Relaxed structures: CoNiSi4

The amount of Ge in CoNiSi4 was varied, by putting it in place of one Si atom (4-fold site) in cells of 24 and 6 atoms. In each cell the atoms and the lattice relaxed.

CoNiSi4 (R-3m), relaxed in AM05 (VASP):
{"group": "R-3m", "cell": {"a": 3.761, "c": 18.476}, "sites": [["Co", "3b", 0, 0, 0.5], ["Ni", "3a", 0, 0, 0], ["Si", "6c", 0, 0, 0.1268], ["Si", "6c", 0, 0, 0.377]]}

Ge substituting for Si (4-fold site) in CoNiSi4 (R-3m), 6.25% Ge, relaxed in r2SCAN (VASP):
{"group": "R3m", "cell": {"a": 7.562, "c": 18.552}, "sites": [["Co", "3a", 0, 0, 0.0016], ["Co", "9b", 0.1669, 0.3337, 0.3333], ["Ge", "3a", 0, 0, 0.8764], ["Ni", "3a", 0, 0, 0.5002], ["Ni", "9b", 0.169, 0.3379, 0.8328], ["Si", "3a", 0, 0, 0.123], ["Si", "3a", 0, 0, 0.3732], ["Si", "3a", 0, 0, 0.6269], ["Si", "9b", 0, 0.5, 0.3732], ["Si", "9b", 0.0026, 0.5013, 0.1224], ["Si", "9b", 0.1667, 0.3334, 0.2104], ["Si", "9b", 0.1679, 0.3358, 0.961]]}

Ge substituting for Si (4-fold site) in CoNiSi4 (R-3m), 6.25% Ge, relaxed in PBEsol (GPAW):
{"group": "R3m", "cell": {"a": 7.583, "c": 18.592}, "sites": [["Co", "3a", 0, 0, 0.4984], ["Co", "9b", 0.0004, 0.5002, 0.5001], ["Ge", "3a", 0, 0, 0.6237], ["Ni", "3a", 0, 0, 0.9998], ["Ni", "9b", 0.0045, 0.5022, 0.0006], ["Si", "3a", 0, 0, 0.1268], ["Si", "3a", 0, 0, 0.3769], ["Si", "3a", 0, 0, 0.8731], ["Si", "9b", 0.0023, 0.5011, 0.8724], ["Si", "9b", 0.1667, 0.3333, 0.9564], ["Si", "9b", 0.1667, 0.3334, 0.4602], ["Si", "9b", 0.1679, 0.3359, 0.7108]]}

Ge substituting for Si (4-fold site) in CoNiSi4 (R-3m), 6.25% Ge, relaxed in AM05 (VASP):
{"group": "R3m", "cell": {"a": 7.549, "c": 18.522}, "sites": [["Co", "3a", 0, 0, 0.5016], ["Co", "9b", 0.1669, 0.3338, 0.8333], ["Ge", "3a", 0, 0, 0.3765], ["Ni", "3a", 0, 0, 0.0002], ["Ni", "9b", 0.1689, 0.3378, 0.3328], ["Si", "3a", 0, 0, 0.1268], ["Si", "3a", 0, 0, 0.623], ["Si", "3a", 0, 0, 0.8732], ["Si", "9b", 0, 0.5, 0.377], ["Si", "9b", 0, 0.5, 0.8732], ["Si", "9b", 0.0026, 0.5013, 0.6225], ["Si", "9b", 0.1678, 0.3357, 0.4609]]}

Ge substituting for Si (4-fold site) in CoNiSi4 (R-3m), 6.25% Ge, relaxed in LDA (CP2K):
{"group": "R3m", "cell": {"a": 7.498, "c": 18.402}, "sites": [["Co", "3a", 0, 0, 0.9985], ["Co", "9b", 0.0005, 0.5002, 0], ["Ge", "3a", 0, 0, 0.1235], ["Ni", "3a", 0, 0, 0.4998], ["Ni", "9b", 0.0045, 0.5023, 0.5006], ["Si", "3a", 0, 0, 0.3732], ["Si", "3a", 0, 0, 0.6268], ["Si", "3a", 0, 0, 0.877], ["Si", "9b", 0, 0.5, 0.6268], ["Si", "9b", 0.0023, 0.5012, 0.3725], ["Si", "9b", 0.1667, 0.3334, 0.4564], ["Si", "9b", 0.1679, 0.3358, 0.2108]]}

Ge substituting for Si (4-fold site) in CoNiSi4 (R-3m), 25% Ge, relaxed in r2SCAN (VASP):
6
Lattice="-3.8117 0 0 1.9059 -3.3011 0 1.9059 1.1004 6.2683" pbc="T T T"
Ge -1.906 -1.1 0.82
Si 0 0 2.434
Co 1.906 -1.1 3.161
Si 0 -2.201 3.887
Si 1.906 -1.1 5.409
Ni 0 -2.201 6.228

Ge substituting for Si (4-fold site) in CoNiSi4 (R-3m), 25% Ge, relaxed in PBEsol (GPAW):
6
Lattice="-3.8235 0 0 1.9117 -3.3112 0 1.9117 1.1037 6.2901" pbc="T T T"
Ge -1.912 -1.104 0.821
Si 0 0 2.44
Co 1.912 -1.104 3.171
Si 0 -2.207 3.901
Si 1.912 -1.104 5.431
Ni 0 -2.207 6.251

Ge substituting for Si (4-fold site) in CoNiSi4 (R-3m), 25% Ge, relaxed in AM05 (VASP):
6
Lattice="-3.8077 0 0 1.9039 -3.2976 0 1.9039 1.0992 6.2608" pbc="T T T"
Ge -1.904 -1.099 0.818
Si 0 0 2.43
Co 1.904 -1.099 3.156
Si 0 -2.198 3.882
Si 1.904 -1.099 5.404
Ni 0 -2.198 6.222

Ge substituting for Si (4-fold site) in CoNiSi4 (R-3m), 25% Ge, relaxed in LDA (CP2K):
6
Lattice="-3.7815 0 0 1.8908 -3.2749 0 1.8908 1.0916 6.2178" pbc="T T T"
Ge -1.891 -1.092 0.813
Si 0 0 2.411
Co 1.891 -1.092 3.134
Si 0 -2.183 3.857
Si 1.891 -1.092 5.37
Ni 0 -2.183 6.178
